Ni2AuAgF7 (Imma)

The starting structure is that of Ag2NiAlF7 (Imma), with the Ag on one of its sites replaced by Au, and Al replaced by Ni.

Method
VASP relaxed the atoms and the lattice in PBE+U, with PBE PAW potentials (F, Ni_pv, Ag, Au), a 520 eV cutoff, Gaussian smearing of 0.05 eV, U = 6.2 eV on Ni d and 4×4×4 k-points along the computed cell's own vectors. r2SCAN was run once at that geometry, with no U, from the same starting spins. The spins are collinear and spin–orbit coupling is left out, so no moment has an orbital part. An atom's moment is the part within a sphere round it, so the atoms' moments needn't add up to the cell's. In a test, such moments on V to Ni lay typically 0.2 to 0.4 μB from measured ordered moments. In a test, a search of spin orders like the one below ended with antiparallel spins for three in four known antiferromagnets, and with parallel ones for seven in eight ferromagnets.

Computing times, on virtual CPUs of a shared server
Method | k-points | Work | Runs | Total CPU time
PBE+U (VASP) | 4×4×4 | 1 cell of 22 atoms, relaxed | 16 | 24 h
r2SCAN (VASP) | 4×4×4 | 1 cell of 22 atoms, fixed geometry | 1 | 2.3 h
A total includes any relaxation, mostly from another method's geometry, and further runs for band edges, spin states, other properties or references, whose cells and meshes can differ.

A machine-learned potential finds that the relaxed structure, once disturbed, distorts and gains about 29 meV per atom or more. In a metal, r2SCAN tends to overstate moments. The PBE+U formation energy is against the pure elements, each relaxed by the same method but with no U on Ni. It includes the fitted corrections of Wang et al. (2021) that the Materials Project uses: −0.462 eV for each F and −2.541 eV for each Ni. In a test on known compounds, such values lay typically 0.05 eV per atom from measured enthalpies, and over 0.18 in one case of ten. It doesn't show whether the crystal is stable against other compounds.

Structure
The crystal is orthorhombic, Imma (No. 74), with a = 7.171 Å, b = 10.308 Å, c = 8.116 Å. These and the sites are of the conventional cell, and the computed one has 22 atoms.

Element | Site | Position | Spin moment in PBE+U (μB) | Spin moment in r2SCAN (μB)
F | 8h | 0, 0.1269, 0.7213 | −0.02 | −0.02
F | 16j | 0.2941, 0.1082, 0.0797 | 0.02 | 0.02
F | 4e | 0, 1/4, 0.1543 | 0.04 | 0.10
Ni | 4b | 0, 0, 1/2 | −1.82 | −1.71
Ni | 4c | 1/4, 1/4, 1/4 | 1.84 | 1.85
Ag | 4a | 0, 0, 0 | 0.14 | 0.07
Au | 4d | 1/4, 1/4, 3/4 | 0.00 | 0.01

Results
Net spin moment of the 22-atom cell: PBE+U gives 0.49 μB, r2SCAN gives 0.61 μB
Formation energy: PBE+U gives −1.755 eV/atom
Volume: PBE+U gives 13.63 Å³ per atom

In PBE+U the state given has antiparallel spins that don't cancel, and no gap or one of under 0.1 eV. Its spins started with sizes of 1 μB on Ni. The crystal was first relaxed from a start with parallel spins, and two other patterns of signs were then tried at that geometry. The lower lay 14 meV per atom of Ni below the first state, so it was relaxed in its turn and is the one given. The first had parallel spins, with a net moment of 7.50 μB for this cell. An order that wasn't tried may lie lower. The relaxation kept the symmetry of the atoms and their starting spins. Any distortions of under 0.02 Å were then averaged out.